Relaxed structures: SnMoS4

Biaxial strain was applied to SnMoS4 in the (0001) plane. Positive strain is tensile. The atoms and the rest of the lattice relaxed, so that the only stress is the imposed one.

SnMoS4 (P-6m2), -0.75% biaxial strain in the (0001) plane, relaxed in PBE+D3(BJ) (VASP):
{"group": "P-6m2", "cell": {"a": 3.342, "c": 11.914}, "sites": [["Mo", "1b", 0, 0, 0.5], ["S", "2g", 0, 0, 0.1384], ["S", "2h", "1/3", "2/3", 0.3736], ["Sn", "1c", "1/3", "2/3", 0]]}

SnMoS4 (P-6m2), -0.75% biaxial strain in the (0001) plane, relaxed in LDA (CP2K):
{"group": "P-6m2", "cell": {"a": 3.316, "c": 11.685}, "sites": [["Mo", "1b", 0, 0, 0.5], ["S", "2g", 0, 0, 0.1396], ["S", "2h", "1/3", "2/3", 0.3717], ["Sn", "1c", "1/3", "2/3", 0]]}

SnMoS4 (P-6m2), +0.75% biaxial strain in the (0001) plane, relaxed in PBE+D3(BJ) (VASP):
{"group": "P-6m2", "cell": {"a": 3.392, "c": 11.854}, "sites": [["Mo", "1b", 0, 0, 0.5], ["S", "2g", 0, 0, 0.1383], ["S", "2h", "1/3", "2/3", 0.3741], ["Sn", "1c", "1/3", "2/3", 0]]}

SnMoS4 (P-6m2), +0.75% biaxial strain in the (0001) plane, relaxed in LDA (CP2K):
{"group": "P-6m2", "cell": {"a": 3.366, "c": 11.604}, "sites": [["Mo", "1b", 0, 0, 0.5], ["S", "2g", 0, 0, 0.14], ["S", "2h", "1/3", "2/3", 0.3721], ["Sn", "1c", "1/3", "2/3", 0]]}

SnMoS4 (P-6m2), +1.5% biaxial strain in the (0001) plane, relaxed in PBE+D3(BJ) (VASP):
{"group": "P-6m2", "cell": {"a": 3.418, "c": 11.804}, "sites": [["Mo", "1b", 0, 0, 0.5], ["S", "2g", 0, 0, 0.1386], ["S", "2h", "1/3", "2/3", 0.3743], ["Sn", "1c", "1/3", "2/3", 0]]}

SnMoS4 (P-6m2), +1.5% biaxial strain in the (0001) plane, relaxed in r2SCAN+rVV10 (VASP):
{"group": "P-6m2", "cell": {"a": 3.43, "c": 12.156}, "sites": [["Mo", "1b", 0, 0, 0.5], ["S", "2g", 0, 0, 0.1333], ["S", "2h", "1/3", "2/3", 0.378], ["Sn", "1c", "1/3", "2/3", 0]]}

SnMoS4 (P-6m2), +1.5% biaxial strain in the (0001) plane, relaxed in LDA (CP2K):
{"group": "P-6m2", "cell": {"a": 3.391, "c": 11.559}, "sites": [["Mo", "1b", 0, 0, 0.5], ["S", "2g", 0, 0, 0.1402], ["S", "2h", "1/3", "2/3", 0.3723], ["Sn", "1c", "1/3", "2/3", 0]]}

SnMoS4 (P-6m2), +1.5% biaxial strain in the (0001) plane, other dimensions held, relaxed in PBE+D3(BJ) (VASP):
{"group": "P-6m2", "cell": {"a": 3.418, "c": 11.881}, "sites": [["Mo", "1b", 0, 0, 0.5], ["S", "2g", 0, 0, 0.1377], ["S", "2h", "1/3", "2/3", 0.375], ["Sn", "1c", "1/3", "2/3", 0]]}

SnMoS4 (P-6m2), +1.5% biaxial strain in the (0001) plane, other dimensions held, relaxed in LDA (CP2K):
{"group": "P-6m2", "cell": {"a": 3.391, "c": 11.647}, "sites": [["Mo", "1b", 0, 0, 0.5], ["S", "2g", 0, 0, 0.1392], ["S", "2h", "1/3", "2/3", 0.3731], ["Sn", "1c", "1/3", "2/3", 0]]}
